Relaxed structures: RuCoNi2Si8

Hydrostatic pressure was applied to RuCoNi2Si8. The atoms and the lattice relaxed at each pressure.

RuCoNi2Si8 (Cmmm), relaxed in SCAN (VASP):
{"group": "Cmmm", "cell": {"a": 7.693, "b": 10.81, "c": 3.798}, "sites": [["Co", "2c", 0, 0.5, 0.5], ["Ni", "4e", 0.25, 0.25, 0], ["Ru", "2d", 0, 0, 0.5], ["Si", "4i", 0, 0.1335, 0], ["Si", "4i", 0, 0.3767, 0], ["Si", "8q", 0.2419, 0.374, 0.5]]}

RuCoNi2Si8 (Cmmm), at 4 GPa, relaxed in PBE (VASP):
{"group": "Cmmm", "cell": {"a": 7.707, "b": 10.884, "c": 3.809}, "sites": [["Co", "2c", 0, 0.5, 0.5], ["Ni", "4e", 0.25, 0.25, 0], ["Ru", "2d", 0, 0, 0.5], ["Si", "4i", 0, 0.1336, 0], ["Si", "4i", 0, 0.3769, 0], ["Si", "8q", 0.2422, 0.3741, 0.5]]}

RuCoNi2Si8 (Cmmm), at 8 GPa, relaxed in PBE (VASP):
{"group": "Cmmm", "cell": {"a": 7.65, "b": 10.817, "c": 3.778}, "sites": [["Co", "2c", 0, 0.5, 0.5], ["Ni", "4e", 0.25, 0.25, 0], ["Ru", "2d", 0, 0, 0.5], ["Si", "4i", 0, 0.1339, 0], ["Si", "4i", 0, 0.3769, 0], ["Si", "8q", 0.242, 0.3741, 0.5]]}

RuCoNi2Si8 (Cmmm), at 12 GPa, relaxed in PBE (VASP):
{"group": "Cmmm", "cell": {"a": 7.599, "b": 10.756, "c": 3.751}, "sites": [["Co", "2c", 0, 0.5, 0.5], ["Ni", "4e", 0.25, 0.25, 0], ["Ru", "2d", 0, 0, 0.5], ["Si", "4i", 0, 0.1341, 0], ["Si", "4i", 0, 0.377, 0], ["Si", "8q", 0.2418, 0.374, 0.5]]}

RuCoNi2Si8 (Cmmm), at 12 GPa, relaxed in SCAN (VASP):
{"group": "Cmmm", "cell": {"a": 7.54, "b": 10.646, "c": 3.715}, "sites": [["Co", "2c", 0, 0.5, 0.5], ["Ni", "4e", 0.25, 0.25, 0], ["Ru", "2d", 0, 0, 0.5], ["Si", "4i", 0, 0.1344, 0], ["Si", "4i", 0, 0.3767, 0], ["Si", "8q", 0.2414, 0.3739, 0.5]]}
